Relaxed structures: BaSr2Ti3O9

Biaxial strain was applied to BaSr2Ti3O9 in the (11-20) plane. Positive strain is tensile. Indices refer to the conventional cell of the ordered crystal (P-3m1). On the cubic axes of the simpler crystal in which Sr and Ba aren't told apart, (11-20) is of the type {110}. The atoms and the rest of the lattice relaxed, so that the only stress is the imposed one.

BaSr2Ti3O9 (P-3m1), -1% biaxial strain in the (11-20) plane, relaxed in PBEsol:
{"group": "C2/m", "cell": {"a": 9.505, "b": 5.578, "c": 6.715, "beta": 90.0}, "sites": [["Ba", "2c", 0, 0, 0.5], ["O", "2d", 0, 0.5, 0.5], ["O", "4f", 0.25, 0.25, 0.5], ["O", "4i", 0.1683, 0, 0.8371], ["O", "8j", 0.0839, 0.2522, 0.1633], ["Sr", "4i", 0.1666, 0.5, 0.8351], ["Ti", "2a", 0, 0, 0], ["Ti", "4i", 0.1665, 0.5, 0.332]]}

BaSr2Ti3O9 (P-3m1), +1% biaxial strain in the (11-20) plane, relaxed in PBEsol:
{"group": "C2/m", "cell": {"a": 9.697, "b": 5.509, "c": 6.85, "beta": 90.0}, "sites": [["Ba", "2c", 0, 0, 0.5], ["O", "2d", 0, 0.5, 0.5], ["O", "4f", 0.25, 0.25, 0.5], ["O", "4i", 0.1679, 0, 0.8362], ["O", "8j", 0.0841, 0.2519, 0.1634], ["Sr", "4i", 0.1667, 0.5, 0.8359], ["Ti", "2a", 0, 0, 0], ["Ti", "4i", 0.1668, 0.5, 0.3323]]}

BaSr2Ti3O9 (P-3m1), +2% biaxial strain in the (11-20) plane, relaxed in PBEsol:
{"group": "C2/m", "cell": {"a": 9.793, "b": 5.477, "c": 6.918, "beta": 90.0}, "sites": [["Ba", "2c", 0, 0, 0.5], ["O", "2d", 0, 0.5, 0.5], ["O", "4f", 0.25, 0.25, 0.5], ["O", "4i", 0.1678, 0, 0.8358], ["O", "8j", 0.0842, 0.2518, 0.1634], ["Sr", "4i", 0.1668, 0.5, 0.8363], ["Ti", "2a", 0, 0, 0], ["Ti", "4i", 0.1669, 0.5, 0.3324]]}

BaSr2Ti3O9 (P-3m1), +2% biaxial strain in the (11-20) plane, other dimensions held, relaxed in PBEsol:
{"group": "C2/m", "cell": {"a": 9.793, "b": 5.543, "c": 6.918, "beta": 90.0}, "sites": [["Ba", "2c", 0, 0, 0.5], ["O", "2d", 0, 0.5, 0.5], ["O", "4f", 0.25, 0.25, 0.5], ["O", "4i", 0.1678, 0, 0.836], ["O", "8j", 0.0841, 0.2518, 0.1635], ["Sr", "4i", 0.1667, 0.5, 0.8364], ["Ti", "2a", 0, 0, 0], ["Ti", "4i", 0.1668, 0.5, 0.3324]]}
